Ge2Bi2O5 (P-3m1)

Ge2Bi2O5 was derived from Ge2Sb2O5 (P-3m1; itself made from Ge2As2Te5 by substitution) by replacing Sb by Bi.

The DFT code relaxed the cell in rVV10, with the DFT code's soft PAW datasets, plane waves to 420 eV, Gaussian smearing of 0.1 eV. A copy was also relaxed with r2SCAN+rVV10.

Computing times, on virtual CPUs of a shared Intel Xeon (Granite Rapids) server
Method | k-points | One run
rVV10 | 11×11×3 | 70 s on 1 CPU
r2SCAN+rVV10 | 11×11×3 | 52 s on 1 CPU
One run is the wall time to compute the 9-atom cell from scratch, at fixed geometry with those k-points, plus any analysis of its bands, orbitals and charges, which differs between methods.

A machine-learned potential finds that this structure, once disturbed, distorts and gains at least 338 meV per atom. The density of states is a broadened average over interpolated bands, and can be 20% or more from the value at the Fermi level itself. The geometry comes from the rVV10 functional, which tends to make lattice constants too large, by up to about 3%.

Method | Formation energy (eV/atom) | Volume per atom (Å³) | Density of states at E_F (states/eV per atom) | Highest phonon at Γ (cm⁻¹)
rVV10 | −0.990 | 15.84 | 0.07 | 366
r2SCAN+rVV10 | −0.796 | 15.04 | 0.09 | n/a

It has no band gap in rVV10.

At 0 K, rVV10 finds it unstable, with imaginary vibration at the zone centre (down to 225i cm⁻¹).

The crystal is trigonal (P-3m1). Its primitive cell in extended XYZ format, in Å:
9
Lattice="3.5762 0 0 -1.7881 3.0971 0 0 0 12.8744" pbc="T T T"
O 1.788 1.032 9.044
O 0 2.065 11.693
O 1.788 1.032 1.181
O 0 0 6.437
O 0 2.065 3.83
Ge 0 2.065 7.761
Ge 1.788 1.032 5.113
Bi 0 0 10.721
Bi 0 0 2.153